Ta6Co16Ge7 (Fm-3m)

The starting structure is Materials Project mp-672652.

Method
VASP relaxed the atoms and the lattice in PBE, with PBE PAW potentials (Co, Ge_d, Ta_pv), a 520 eV cutoff, Gaussian smearing of 0.1 eV and 4×4×4 k-points along the computed cell's own vectors. The spins are collinear and spin–orbit coupling is left out, so no moment has an orbital part. An atom's moment is the part within a sphere round it, so the atoms' moments needn't add up to the cell's.

Computing times, on virtual CPUs of a shared Intel Xeon server
Method | k-points | Work | Runs | Total CPU time
PBE (VASP) | 4×4×4 | 1 cell of 29 atoms, relaxed | 2 | 2.1 h
A total includes any relaxation, mostly from another method's geometry, and further runs for band edges, spin states, other properties or references, whose cells and meshes can differ.

The PBE formation energy is against the pure elements, each relaxed by the same method, and has no fitted corrections. In a test on known compounds, such values lay typically 0.05 eV per atom from measured enthalpies, and over 0.18 in one case of ten. It doesn't show whether the crystal is stable against other compounds.

Structure
The crystal is cubic, Fm-3m (No. 225), with a = 11.356 Å. These and the sites are of the conventional cell, and the computed one has 29 atoms.

Element | Site | Position | Spin moment in PBE (μB)
Co | 32f | 0.1190, 0.1190, 0.1190 | 0.00
Co | 32f | 0.1650, 0.1650, 0.3350 | 0.00
Ge | 24d | 0, 1/4, 1/4 | 0.00
Ge | 4a | 0, 0, 0 | 0.00
Ta | 24e | 0, 0, 0.2993 | 0.00

Results
Property | Method and value
Net spin moment of the 29-atom cell | PBE gives 0.02 μB
Formation energy | PBE gives −0.311 eV/atom
Volume | PBE gives 12.62 Å³ per atom

In PBE the state given has no atom with a moment of 0.1 μB or more, and no gap or one of under 0.1 eV. Its spins started with sizes of 2.5 μB on Co. The crystal was relaxed from a start with parallel spins. No antiparallel start was tried, and one might keep its moments. The relaxation kept the symmetry of the atoms and their starting spins. Any distortions of under 0.02 Å were then averaged out.